Relaxed structures: Pb2STe

Films of Pb2STe with (001) faces were cut to different thicknesses. Each has the bulk's composition, and bare surfaces. Indices refer to the conventional cell of the ordered crystal (P-1). On the cubic axes of the simpler crystal in which S and Te aren't told apart, (001) is of the type {111}. The in-plane lattice was held at the bulk's, and all atoms relaxed.

Pb2STe (C2/m), relaxed in HSE06:
{"group": "C2/m", "cell": {"a": 14.713, "b": 4.401, "c": 7.603, "beta": 99.61}, "sites": [["Pb", "2a", 0, 0, 0], ["Pb", "2d", 0, 0.5, 0.5], ["Pb", "4i", 0.2375, 0, 0.7775], ["S", "4i", 0.1154, 0.5, 0.8708], ["Te", "4i", 0.1352, 0, 0.3763]]}

The (001) surface of Pb2STe (C2/m), 7.2 Å film, relaxed in HSE06:
8
Lattice="4.4015 0 0 0 7.6021 0 0 0 19.8429" pbc="T T F"
Pb 2.201 6.488 6.875
Te 2.201 3.762 7.903
S 0 7.505 8.286
Pb 2.201 1.225 9.921
Pb 0 5.026 9.921
S 0 2.548 11.557
Te 2.201 6.29 11.939
Pb 2.201 3.565 12.967

The (001) surface of Pb2STe (C2/m), 7.2 Å film, relaxed in PBEsol:
8
Lattice="4.359 -0.0024 0 -0.0042 7.4989 0 0 0 19.8429" pbc="T T F"
Pb 2.175 6.434 6.909
Te 2.176 3.7 7.93
S -0.004 7.433 8.319
Pb 2.179 1.207 9.921
Pb -0.003 4.958 9.921
S -0.001 2.483 11.524
Te 2.178 6.213 11.912
Pb 2.178 3.48 12.934

The (001) surface of Pb2STe (C2/m), 7.2 Å film, relaxed in r2SCAN:
8
Lattice="4.4158 0.0003 0 0.0005 7.5972 0 0 0 19.8429" pbc="T T F"
Pb 2.208 6.498 6.87
Te 2.208 3.761 7.897
S 0 7.51 8.288
Pb 2.208 1.225 9.921
Pb 0 5.023 9.921
S 0 2.536 11.555
Te 2.208 6.285 11.945
Pb 2.208 3.548 12.973

The (001) surface of Pb2STe (C2/m), 14.3 Å film, relaxed in HSE06:
16
Lattice="4.4015 -0.0002 0 -0.0003 7.6021 0 0 0 27.012" pbc="T T F"
Pb 2.201 6.603 6.785
Te 2.2 3.768 7.714
S 0 7.375 8.248
Pb 0 4.854 9.649
Pb 2.201 1.361 10.052
S 0 2.389 11.545
Te 2.2 6.299 11.76
Pb 0 0.072 13.471
Pb 2.2 3.604 13.541
Te 0 4.979 15.252
S 2.201 1.286 15.467
Pb 0 2.315 16.96
Pb 2.2 6.424 17.363
S 2.2 3.903 18.764
Te 0 7.509 19.298
Pb 0 4.675 20.227

The (001) surface of Pb2STe (C2/m), 14.3 Å film, relaxed in PBEsol:
16
Lattice="4.359 -0.0024 0 -0.0042 7.4989 0 0 0 27.012" pbc="T T F"
Pb 2.175 6.554 6.93
Te 2.174 3.711 7.796
S -0.004 7.356 8.397
Pb 4.354 4.789 9.762
Pb 2.175 1.36 10.081
S 4.357 2.415 11.604
Te 2.175 6.206 11.777
Pb 0 0.088 13.526
Pb 2.177 3.537 13.486
Te -0.002 4.917 15.235
S 2.179 1.207 15.408
Pb 0.002 2.264 16.931
Pb 2.178 6.332 17.25
S 2.178 3.767 18.615
Te 0 7.413 19.216
Pb -0.001 4.569 20.082

The (001) surface of Pb2STe (C2/m), 14.3 Å film, relaxed in r2SCAN:
16
Lattice="4.4158 0.0003 0 0.0005 7.5972 0 0 0 27.012" pbc="T T F"
Pb 2.209 6.627 6.787
Te 2.209 3.775 7.698
S 0.001 7.4 8.259
Pb 0.001 4.852 9.65
Pb 2.208 1.371 10.041
S 0 2.406 11.546
Te 2.209 6.299 11.754
Pb 0 0.075 13.483
Pb 2.208 3.598 13.529
Te 0 4.972 15.258
S 2.208 1.267 15.466
Pb 0 2.302 16.971
Pb 2.208 6.419 17.361
S 2.208 3.871 18.753
Te 4.415 7.496 19.314
Pb 0 4.643 20.225

The (001) surface of Pb2STe (C2/m), 21.5 Å film, relaxed in HSE06:
24
Lattice="4.4015 -0.0002 0 -0.0003 7.6021 0 0 0 34.181" pbc="T T F"
Pb 2.201 6.601 6.783
Te 2.2 3.791 7.71
S 0.001 7.402 8.257
Pb 4.401 4.883 9.671
Pb 2.198 1.305 10.021
S 0 2.407 11.556
Te 2.2 6.299 11.75
Pb 2.2 3.507 13.398
Pb 4.401 0.125 13.55
Te 0 4.975 15.141
S 2.201 1.206 15.414
Pb 0 2.45 17.091
Pb 2.201 6.251 17.091
S 2.201 3.695 18.767
Te 0 7.528 19.04
Pb 0.001 4.775 20.631
Pb 2.202 1.393 20.783
Te 2.201 6.203 22.431
S 0 2.494 22.625
Pb 2.204 3.595 24.16
Pb 0.001 0.017 24.51
S 4.4 5.1 25.924
Te 2.201 1.11 26.471
Pb 2.2 5.902 27.398

The (001) surface of Pb2STe (C2/m), 21.5 Å film, relaxed in PBEsol:
24
Lattice="4.359 -0.0024 0 -0.0042 7.4989 0 0 0 34.181" pbc="T T F"
Pb 2.173 6.537 6.932
Te 2.172 3.72 7.825
S 4.353 7.362 8.402
Pb 4.352 4.816 9.802
Pb 2.174 1.311 10.067
S 4.355 2.414 11.609
Te 2.173 6.212 11.813
Pb 2.176 3.454 13.41
Pb 4.357 0.154 13.611
Te 4.355 4.913 15.149
S 2.178 1.179 15.445
Pb -0.001 2.417 17.091
Pb 2.176 6.165 17.091
S 2.178 3.653 18.736
Te -0.003 7.418 19.032
Pb 0 4.678 20.57
Pb 2.181 1.378 20.771
Te 2.179 6.119 22.368
S 0.001 2.417 22.572
Pb 2.183 3.521 24.114
Pb 0.004 0.015 24.379
S -0.001 4.969 25.779
Te 2.184 1.112 26.356
Pb 2.18 5.794 27.249

The (001) surface of Pb2STe (C2/m), 21.5 Å film, relaxed in r2SCAN:
24
Lattice="4.4158 0.0003 0 0.0005 7.5972 0 0 0 34.181" pbc="T T F"
Pb 2.208 6.621 6.764
Te 2.207 3.795 7.683
S 0.001 7.425 8.245
Pb 4.415 4.885 9.657
Pb 2.206 1.322 9.99
S 0 2.424 11.533
Te 2.208 6.304 11.731
Pb 2.207 3.513 13.376
Pb 4.415 0.137 13.546
Te 0 4.974 15.134
S 2.208 1.203 15.414
Pb 0 2.449 17.091
Pb 2.208 6.248 17.091
S 2.208 3.695 18.767
Te 0.001 7.521 19.047
Pb 0.002 4.76 20.635
Pb 2.209 1.385 20.805
Te 2.209 6.191 22.45
S 0.001 2.474 22.648
Pb 2.211 3.576 24.191
Pb 0.001 0.013 24.524
S 0 5.07 25.936
Te 2.209 1.103 26.498
Pb 2.208 5.874 27.417
